CoRu2Sb (P4/mmm)

This crystal was modelled from MnRu2Sb (P4/mmm) by replacing Mn by Co.

Structure relaxed by PBEsol in the program VASP. Also run on that structure: the hybrid HSE06 (VASP). Relaxed separately: the machine-learned potential PET-OMat-S.

Computing times, on virtual CPUs of a shared AMD EPYC server
Method | k-points | One run
PBEsol (VASP) | 9×9×12 | 2.1 min on 2 CPUs
r2SCAN (VASP) | 9×9×12 | 10 min on 2 CPUs
v2-sregTM (VASP) | 9×9×12 | 6.2 min on 2 CPUs
HSE06 (VASP) | 8×8×12 | 83 min on 16 CPUs
PET-OMat-S | n/a | under 1 s on 1 CPU
One run is the wall time to compute the 4-atom cell from scratch, at fixed geometry with those k-points, plus any analysis of its bands, orbitals and charges, which differs between methods. HSE06 (VASP) takes its exact exchange from every second k-point along each axis.

HSE06 tends to make a metal's bands too wide and its moments too large, so a GGA is often nearer to measurement. The density of states is a broadened average over interpolated bands, and can be 20% or more from the value at the Fermi level itself. Bulk CoRu2Sb (CoRu2Sb) was computed with parallel spins. At its relaxed geometry under PBEsol, the lower of two antiparallel starts ends about 35 meV per magnetic atom lower, so the moment, gap and stability given are not the ground state's.

data_CoRu2Sb
_symmetry_space_group_name_H-M 'P4/mmm'
_symmetry_Int_Tables_number 123
_cell_length_a 4.269
_cell_length_b 4.269
_cell_length_c 3.111
_cell_angle_alpha 90
_cell_angle_beta 90
_cell_angle_gamma 90
loop_
_atom_site_label
_atom_site_fract_x
_atom_site_fract_y
_atom_site_fract_z
Co1 0 0 0
Ru1 0 0.5 0.5
Sb1 0.5 0.5 0

At 0 K, PET-OMat-S finds it unstable, with imaginary vibration in a supercell of 64 atoms (down to 78i cm⁻¹). In PBEsol it is unstable against its elements.

Property | PBEsol | HSE06 | PET-OMat-S
Formation energy (eV/atom) | 0.229 | n/a | 0.229
Spin moment per atom (μB) | 0.41 | 0.86 | n/a
Volume per atom (Å³) | 14.17 | n/a | 14.76
Bulk modulus (GPa) | n/a | n/a | 185
Density of states within 0.4 eV of E_F (states/eV per atom) | 1.40 | 0.25 | n/a

It has no band gap in PBEsol, and the states at the Fermi level are mainly Co d and Ru d. It has none in HSE06 either. In Quantum ESPRESSO, PBEsol gives a spin moment per atom of 0.50 μB. PBEsol+DMFT in the program w2dynamics has no result, as its Monte Carlo chains stayed in different states.